Relaxed structures: Si2CN4

The amount of Ir in Si2CN4 was varied, by putting it in place of one Si atom in cells of 56, 28 and 14 atoms. In each cell the atoms and the lattice relaxed.

Ir substituting for Si in Si2CN4 (Aea2), 12.5% Ir, spin-polarized, relaxed in HSE06:
28
Lattice="-5.5629 -0.4385 4.8621 5.5818 0.13 4.8845 0.3689 6.7589 2.2132" pbc="T T T"
C -0.11 0.116 0.253
Si -0.384 4.143 2.357
N -0.35 5.837 2.557
C 2.596 0.161 2.918
N 2.354 1.353 3.146
N -1.792 3.462 3.111
N 1.034 3.495 3.069
N -0.211 0.746 4.31
Ir 0.923 2.269 4.572
Si -1.928 3.68 4.823
Si 3.632 4.105 4.789
C -2.349 6.468 4.836
N 3.176 5.777 4.935
N -5.081 0.722 5.055
N -2.349 5.304 5.153
N -3.163 2.672 5.542
N 2.421 3.203 5.563
N -0.443 3.291 5.591
C 0.063 6.412 7.013
N 2.85 1.001 7.207
Si -3.073 2.493 7.245
Si 2.555 2.679 7.185
Si -0.25 3.688 7.229
N -0.073 5.343 7.561
N 1.047 2.88 8.021
N -1.745 3.261 7.995
Si 0.871 2.496 9.689
N -0.394 3.451 10.416

Ir substituting for Si in Si2CN4 (Aea2), 12.5% Ir, spin-polarized, relaxed in PBEsol:
28
Lattice="-5.5733 -0.4528 4.8698 5.5837 0.1394 4.8829 0.38 6.7974 2.2121" pbc="T T T"
C -0.13 0.126 0.258
Si -0.379 4.182 2.353
N -0.375 5.883 2.55
C 2.572 0.165 2.908
N 2.316 1.364 3.136
N -1.791 3.483 3.098
N 1.055 3.566 3.076
N -0.196 0.759 4.402
Ir 0.916 2.283 4.561
Si -1.93 3.697 4.815
Si 3.636 4.14 4.778
C -2.316 6.498 4.842
N 3.175 5.811 4.917
N -5.096 0.721 5.082
N -2.347 5.324 5.159
N -3.159 2.671 5.537
N 2.419 3.223 5.544
N -0.436 3.311 5.58
C 0.077 6.431 7.053
N 2.909 1.014 7.219
Si -3.083 2.501 7.248
Si 2.566 2.686 7.169
Si -0.244 3.684 7.228
N -0.083 5.344 7.577
N 1.056 2.873 8.016
N -1.738 3.251 7.995
Si 0.87 2.502 9.692
N -0.391 3.479 10.412

Ir substituting for Si in Si2CN4 (Aea2), 12.5% Ir, spin-polarized, relaxed in r2SCAN:
28
Lattice="-5.5551 -0.4419 4.8621 5.5694 0.1214 4.8783 0.3633 6.7709 2.2037" pbc="T T T"
C -0.123 0.12 0.262
Si -0.383 4.157 2.35
N -0.374 5.851 2.558
C 2.585 0.152 2.893
N 2.344 1.346 3.116
N -1.79 3.471 3.103
N 1.04 3.519 3.059
N -0.25 0.744 4.328
Ir 0.9 2.268 4.566
Si -1.935 3.693 4.812
Si 3.621 4.11 4.775
C -2.345 6.478 4.831
N 3.15 5.771 4.909
N -5.082 0.724 5.069
N -2.367 5.312 5.16
N -3.156 2.669 5.531
N 2.42 3.195 5.55
N -0.447 3.316 5.581
C 0.058 6.41 7.017
N 2.871 0.991 7.196
Si -3.07 2.491 7.234
Si 2.553 2.665 7.17
Si -0.246 3.685 7.225
N -0.048 5.336 7.572
N 1.043 2.857 8.006
N -1.74 3.255 7.984
Si 0.864 2.485 9.678
N -0.394 3.456 10.4

Ir substituting for Si in Si2CN4 (Aea2), 25% Ir, spin-polarized, relaxed in HSE06:
14
Lattice="-0.0082 0.0431 4.9013 5.608 0.5113 -0.0147 0.662 7.0609 2.5211" pbc="T T T"
Si 2.744 3.192 2.539
Si 5.413 4.679 2.571
C 5.966 7.446 2.561
C 2.874 0.35 2.68
N 3.094 1.531 2.778
N 5.526 6.351 2.821
N 1.19 3.397 3.253
N 3.944 4.157 3.324
N 5.687 1.531 4.664
Si 3.726 4.594 4.973
Ir 0.97 2.658 5.069
N 3.299 6.233 5.145
N 2.563 3.631 5.778
N 5.246 4.343 5.794

Ir substituting for Si in Si2CN4 (Aea2), 25% Ir, spin-polarized, relaxed in PBEsol:
14
Lattice="-0.0369 0.0946 4.8893 5.6122 0.5024 -0.0412 0.6313 7.1401 2.5836" pbc="T T T"
Si 2.722 3.214 2.53
C 2.888 0.387 2.608
Si 5.393 4.709 2.575
N 3.154 1.565 2.734
C 5.948 7.507 2.683
N 5.559 6.368 2.884
N 1.153 3.362 3.244
N 3.901 4.218 3.312
N 5.625 1.606 4.796
Si 3.671 4.707 4.947
Ir 0.903 2.749 5.123
N 3.241 6.35 5.101
N 2.502 3.744 5.758
N 5.19 4.47 5.776

Ir substituting for Si in Si2CN4 (Aea2), 25% Ir, spin-polarized, relaxed in r2SCAN:
14
Lattice="-0.0113 0.057 4.8923 5.5997 0.5875 -0.0174 0.7576 7.0401 2.5364" pbc="T T T"
Si 2.805 3.208 2.534
Si 5.449 4.748 2.563
C 6.035 7.503 2.602
C 2.867 0.392 2.678
N 3.181 1.554 2.805
N 5.54 6.419 2.842
N 1.241 3.386 3.231
N 3.986 4.202 3.311
N 0.103 1.025 4.722
Si 3.765 4.644 4.956
Ir 1.032 2.659 5.069
N 3.292 6.274 5.136
N 2.632 3.649 5.761
N 5.291 4.447 5.773
